Relaxed structures: Ti3NbAl2N2

In Ti3NbAl2N2, every Ti atom was replaced by V, Zr, Mo or W. Each began in the structure of Ti3NbAl2N2, and the atoms and the lattice relaxed within its symmetry.

Ti3NbAl2N2 (P3m1), relaxed in PBEsol (VASP):
{"group": "P3m1", "cell": {"a": 2.98, "c": 13.668}, "sites": [["Al", "1a", 0, 0, 0.6556], ["Al", "1b", "1/3", "2/3", 0.1611], ["N", "1c", "2/3", "1/3", 0.4082], ["N", "1c", "2/3", "1/3", 0.9173], ["Nb", "1b", "1/3", "2/3", 0.8214], ["Ti", "1a", 0, 0, 0.3243], ["Ti", "1a", 0, 0, 0.9986], ["Ti", "1b", "1/3", "2/3", 0.4925]]}

Ti3NbAl2N2 (P3m1), relaxed in MS1 (VASP):
{"group": "P3m1", "cell": {"a": 2.998, "c": 13.758}, "sites": [["Al", "1a", 0, 0, 0.6562], ["Al", "1b", "1/3", "2/3", 0.1608], ["N", "1c", "2/3", "1/3", 0.408], ["N", "1c", "2/3", "1/3", 0.9173], ["Nb", "1b", "1/3", "2/3", 0.8205], ["Ti", "1a", 0, 0, 0.3226], ["Ti", "1a", 0, 0, 0.9998], ["Ti", "1b", "1/3", "2/3", 0.4937]]}

V3NbAl2N2 (P3m1), relaxed in PBEsol (VASP):
{"group": "P3m1", "cell": {"a": 2.892, "c": 13.297}, "sites": [["Al", "1a", 0, 0, 0.6478], ["Al", "1b", "1/3", "2/3", 0.1646], ["N", "1c", "2/3", "1/3", 0.4064], ["N", "1c", "2/3", "1/3", 0.9224], ["Nb", "1b", "1/3", "2/3", 0.82], ["V", "1a", 0, 0, 0.0046], ["V", "1a", 0, 0, 0.3256], ["V", "1b", "1/3", "2/3", 0.4875]]}

Zr3NbAl2N2 (P3m1), relaxed in PBEsol (VASP):
{"group": "P3m1", "cell": {"a": 3.175, "c": 14.223}, "sites": [["Al", "1a", 0, 0, 0.6666], ["Al", "1b", "1/3", "2/3", 0.1576], ["N", "1c", "2/3", "1/3", 0.4117], ["N", "1c", "2/3", "1/3", 0.9045], ["Nb", "1b", "1/3", "2/3", 0.8212], ["Zr", "1a", 0, 0, 0.3218], ["Zr", "1a", 0, 0, 0.9932], ["Zr", "1b", "1/3", "2/3", 0.5024]]}

Mo3NbAl2N2 (P3m1), relaxed in PBEsol (VASP):
{"group": "P3m1", "cell": {"a": 2.89, "c": 14.277}, "sites": [["Al", "1a", 0, 0, 0.6555], ["Al", "1b", "1/3", "2/3", 0.1608], ["Mo", "1a", 0, 0, 0.0052], ["Mo", "1a", 0, 0, 0.3161], ["Mo", "1b", "1/3", "2/3", 0.502], ["N", "1c", "2/3", "1/3", 0.4094], ["N", "1c", "2/3", "1/3", 0.9141], ["Nb", "1b", "1/3", "2/3", 0.8159]]}

W3NbAl2N2 (P3m1), relaxed in PBEsol (VASP):
{"group": "P3m1", "cell": {"a": 2.853, "c": 14.662}, "sites": [["Al", "1a", 0, 0, 0.6581], ["Al", "1b", "1/3", "2/3", 0.1588], ["N", "1c", "2/3", "1/3", 0.4095], ["N", "1c", "2/3", "1/3", 0.9138], ["Nb", "1b", "1/3", "2/3", 0.8144], ["W", "1a", 0, 0, 0.0061], ["W", "1a", 0, 0, 0.3125], ["W", "1b", "1/3", "2/3", 0.5057]]}

W3NbAl2N2 (P3m1), relaxed in MS1 (VASP):
{"group": "P3m1", "cell": {"a": 2.849, "c": 14.791}, "sites": [["Al", "1a", 0, 0, 0.6578], ["Al", "1b", "1/3", "2/3", 0.1585], ["N", "1c", "2/3", "1/3", 0.4094], ["N", "1c", "2/3", "1/3", 0.9145], ["Nb", "1b", "1/3", "2/3", 0.8136], ["W", "1a", 0, 0, 0.0071], ["W", "1a", 0, 0, 0.3116], ["W", "1b", "1/3", "2/3", 0.5064]]}

W3NbAl2N2 (P3m1), held on the lattice of Ti3NbAl2N2, relaxed in r2SCAN (VASP):
{"group": "P3m1", "cell": {"a": 2.99, "c": 13.78}, "sites": [["Al", "1a", 0, 0, 0.6554], ["Al", "1b", "1/3", "2/3", 0.161], ["N", "1c", "2/3", "1/3", 0.4099], ["N", "1c", "2/3", "1/3", 0.9136], ["Nb", "1b", "1/3", "2/3", 0.8148], ["W", "1a", 0, 0, 0.0052], ["W", "1a", 0, 0, 0.3161], ["W", "1b", "1/3", "2/3", 0.503]]}

W3NbAl2N2 (P3m1), held on the lattice of Ti3NbAl2N2, relaxed in PBEsol (VASP):
{"group": "P3m1", "cell": {"a": 2.98, "c": 13.668}, "sites": [["Al", "1a", 0, 0, 0.6555], ["Al", "1b", "1/3", "2/3", 0.1612], ["N", "1c", "2/3", "1/3", 0.4094], ["N", "1c", "2/3", "1/3", 0.9137], ["Nb", "1b", "1/3", "2/3", 0.8165], ["W", "1a", 0, 0, 0.004], ["W", "1a", 0, 0, 0.3175], ["W", "1b", "1/3", "2/3", 0.5011]]}
